Relaxed structures: CsTlInNbTe4

In CsTlInNbTe4, every Cs atom was replaced by Li, Na, K or Rb. Each began in the structure of CsTlInNbTe4, and the atoms and the lattice relaxed within its symmetry.

LiTlInNbTe4 (I222), unstable to distortion according to a learned potential, relaxed in PBEsol:
{"group": "I222", "cell": {"a": 6.921, "b": 8.358, "c": 8.398}, "sites": [["In", "2c", 0, 0, 0.5], ["Li", "2a", 0, 0, 0], ["Nb", "2b", 0, 0.5, 0.5], ["Te", "8k", 0.2206, 0.3183, 0.6754], ["Tl", "2d", 0, 0.5, 0]]}

NaTlInNbTe4 (I222), relaxed in PBEsol:
{"group": "I222", "cell": {"a": 7.63, "b": 8.151, "c": 8.305}, "sites": [["In", "2c", 0, 0, 0.5], ["Na", "2a", 0, 0, 0], ["Nb", "2b", 0, 0.5, 0.5], ["Te", "8k", 0.1864, 0.3029, 0.6791], ["Tl", "2d", 0, 0.5, 0]]}

KTlInNbTe4 (I222), relaxed in PBEsol:
{"group": "I222", "cell": {"a": 8.065, "b": 8.169, "c": 8.368}, "sites": [["In", "2d", 0, 0.5, 0], ["K", "2a", 0, 0, 0], ["Nb", "2c", 0, 0, 0.5], ["Te", "8k", 0.2026, 0.1831, 0.3347], ["Tl", "2b", 0, 0.5, 0.5]]}

RbTlInNbTe4 (I222), relaxed in PBEsol:
{"group": "I222", "cell": {"a": 8.078, "b": 8.173, "c": 8.625}, "sites": [["In", "2d", 0, 0.5, 0], ["Nb", "2c", 0, 0, 0.5], ["Rb", "2a", 0, 0, 0], ["Te", "8k", 0.202, 0.1833, 0.34], ["Tl", "2b", 0, 0.5, 0.5]]}

RbTlInNbTe4 (I222), held on the lattice of CsTlInNbTe4, relaxed in r2SCAN:
{"group": "I222", "cell": {"a": 8.251, "b": 8.405, "c": 9.238}, "sites": [["In", "2d", 0, 0.5, 0], ["Nb", "2c", 0, 0, 0.5], ["Rb", "2a", 0, 0, 0], ["Te", "8k", 0.1971, 0.1787, 0.3472], ["Tl", "2b", 0, 0.5, 0.5]]}

RbTlInNbTe4 (I222), held on the lattice of CsTlInNbTe4, relaxed in PBEsol:
{"group": "I222", "cell": {"a": 8.114, "b": 8.2, "c": 8.94}, "sites": [["In", "2d", 0, 0.5, 0], ["Nb", "2c", 0, 0, 0.5], ["Rb", "2a", 0, 0, 0], ["Te", "8k", 0.1999, 0.1826, 0.3441], ["Tl", "2b", 0, 0.5, 0.5]]}
